Relaxed structures: Bi2SeTe2

A second layer was laid on a sheet of Bi2SeTe2, in different stackings. The atoms and the in-plane lattice relaxed, and the threefold axis kept the layers from sliding.

A sheet of Bi2SeTe2, relaxed in r2SCAN+D3(BJ) (VASP):
5
Lattice="4.2937 0 0 -2.1469 3.7185 0 0 0 20.9384" pbc="T T F"
Te 0 2.479 6.771
Bi 2.147 1.239 8.534
Te 0 0 10.625
Bi 0 2.479 12.718
Se 2.147 1.239 14.18

A sheet of Bi2SeTe2, relaxed in LDA (VASP):
5
Lattice="4.2424 0 0 -2.1212 3.6741 0 0 0 20.9384" pbc="T T F"
Te 0 2.449 6.799
Bi 2.121 1.225 8.567
Te 0 0 10.625
Bi 0 2.449 12.686
Se 2.121 1.225 14.152

A sheet of Bi2SeTe2, two layers, parallel, Te over Se, relaxed in r2SCAN+D3(BJ) (VASP):
10
Lattice="4.2899 0 0 -2.1449 3.7152 0 0 0 31.5486" pbc="T T F"
Te 2.145 1.238 6.456
Bi 0 0 8.221
Te 0 2.477 10.315
Bi 2.145 1.238 12.405
Se 0 0 13.873
Te 0 0 17.677
Bi 0 2.477 19.444
Te 2.145 1.238 21.534
Bi 0 0 23.628
Se 0 2.477 25.093

A sheet of Bi2SeTe2, two layers, parallel, Te over Se, relaxed in PBE+D3(BJ) (GPAW):
10
Lattice="4.2626 0 0 -2.1313 3.6915 0 0 0 31.5486" pbc="T T F"
Te 2.131 1.23 6.533
Bi 0 0 8.319
Te 0 2.461 10.402
Bi 2.131 1.23 12.482
Se 0 0 13.986
Te 0 0 17.57
Bi 0 2.461 19.364
Te 2.131 1.23 21.44
Bi 0 0 23.527
Se 0 2.461 25.022

A sheet of Bi2SeTe2, two layers, parallel, Te over Se, relaxed in LDA (VASP):
10
Lattice="4.2413 0 0 -2.1206 3.6731 0 0 0 31.5486" pbc="T T F"
Te 2.121 1.224 6.637
Bi 0 0 8.404
Te 0 2.449 10.465
Bi 2.121 1.224 12.524
Se 0 0 14.009
Te 0 0 17.544
Bi 0 2.449 19.326
Te 2.121 1.224 21.381
Bi 0 0 23.445
Se 0 2.449 24.909

A sheet of Bi2SeTe2, two layers, parallel, Te over Te, relaxed in r2SCAN+D3(BJ) (VASP):
10
Lattice="4.3021 0 0 -2.151 3.7257 0 0 0 30.8486" pbc="T T F"
Te 2.151 1.242 6.613
Bi 0 0 8.369
Te 0 2.484 10.461
Bi 2.151 1.242 12.539
Se 0 0 14.007
Te 0 2.484 16.844
Bi 2.151 1.242 18.605
Te 0 0 20.689
Bi 0 2.484 22.781
Se 2.151 1.242 24.237

A sheet of Bi2SeTe2, two layers, parallel, Te over Te, relaxed in PBE+D3(BJ) (GPAW):
10
Lattice="4.2815 0 0 -2.1408 3.7079 0 0 0 30.8486" pbc="T T F"
Te 2.141 1.236 6.765
Bi 0 0 8.539
Te 0 2.472 10.621
Bi 2.141 1.236 12.68
Se 0 0 14.188
Te 0 2.472 16.671
Bi 2.141 1.236 18.455
Te 0 0 20.525
Bi 0 2.472 22.609
Se 2.141 1.236 24.092

A sheet of Bi2SeTe2, two layers, parallel, Te over Te, relaxed in LDA (VASP):
10
Lattice="4.2614 0 0 -2.1307 3.6905 0 0 0 30.8486" pbc="T T F"
Te 2.131 1.23 6.878
Bi 0 0 8.63
Te 0 2.46 10.692
Bi 2.131 1.23 12.73
Se 0 0 14.232
Te 0 2.46 16.626
Bi 2.131 1.23 18.408
Te 0 0 20.459
Bi 0 2.46 22.521
Se 2.131 1.23 23.971

A sheet of Bi2SeTe2, two layers, turned 180°, Te over Se, relaxed in r2SCAN+D3(BJ) (VASP):
10
Lattice="4.2903 0 0 -2.1452 3.7155 0 0 0 31.5486" pbc="T T F"
Te 2.145 1.239 6.442
Bi 0 0 8.206
Te 0 2.477 10.3
Bi 2.145 1.239 12.388
Se 0 0 13.856
Te 0 0 17.693
Bi 2.145 1.239 19.46
Te 0 2.477 21.55
Bi 0 0 23.644
Se 2.145 1.239 25.108

A sheet of Bi2SeTe2, two layers, turned 180°, Te over Se, relaxed in PBE+D3(BJ) (GPAW):
10
Lattice="4.2631 0 0 -2.1316 3.692 0 0 0 31.5486" pbc="T T F"
Te 2.132 1.231 6.515
Bi 0 0 8.302
Te 0 2.461 10.384
Bi 2.132 1.231 12.463
Se 0 0 13.965
Te 0 0 17.59
Bi 2.132 1.231 19.384
Te 0 2.461 21.458
Bi 0 0 23.545
Se 2.132 1.231 25.039

A sheet of Bi2SeTe2, two layers, turned 180°, Te over Se, relaxed in LDA (VASP):
10
Lattice="4.2428 0 0 -2.1214 3.6744 0 0 0 31.5486" pbc="T T F"
Te 2.121 1.225 6.62
Bi 0 0 8.386
Te 0 2.45 10.446
Bi 2.121 1.225 12.502
Se 0 0 13.986
Te 0 0 17.567
Bi 2.121 1.225 19.348
Te 0 2.45 21.401
Bi 0 0 23.463
Se 2.121 1.225 24.926

A sheet of Bi2SeTe2, two layers, turned 180°, Te over Te, relaxed in r2SCAN+D3(BJ) (VASP):
10
Lattice="4.2973 0 0 -2.1487 3.7216 0 0 0 30.8486" pbc="T T F"
Te 2.149 1.241 6.554
Bi 0 0 8.315
Te 0 2.481 10.406
Bi 2.149 1.241 12.489
Se 0 0 13.957
Te 0 2.481 16.893
Bi 0 0 18.656
Te 2.149 1.241 20.743
Bi 0 2.481 22.836
Se 0 0 24.296

A sheet of Bi2SeTe2, two layers, turned 180°, Te over Te, relaxed in PBE+D3(BJ) (GPAW):
10
Lattice="4.2713 0 0 -2.1357 3.6991 0 0 0 30.8486" pbc="T T F"
Te 2.136 1.233 6.657
Bi 0 0 8.439
Te 0 2.466 10.522
Bi 2.136 1.233 12.594
Se 0 0 14.101
Te 0 2.466 16.76
Bi 0 0 18.548
Te 2.136 1.233 20.62
Bi 0 2.466 22.708
Se 0 0 24.197

A sheet of Bi2SeTe2, two layers, turned 180°, Te over Te, relaxed in LDA (VASP):
10
Lattice="4.2508 0 0 -2.1254 3.6813 0 0 0 30.8486" pbc="T T F"
Te 2.125 1.227 6.774
Bi 0 0 8.535
Te 0 2.454 10.597
Bi 2.125 1.227 12.648
Se 0 0 14.149
Te 0 2.454 16.714
Bi 0 0 18.497
Te 2.125 1.227 20.548
Bi 0 2.454 22.612
Se 0 0 24.07
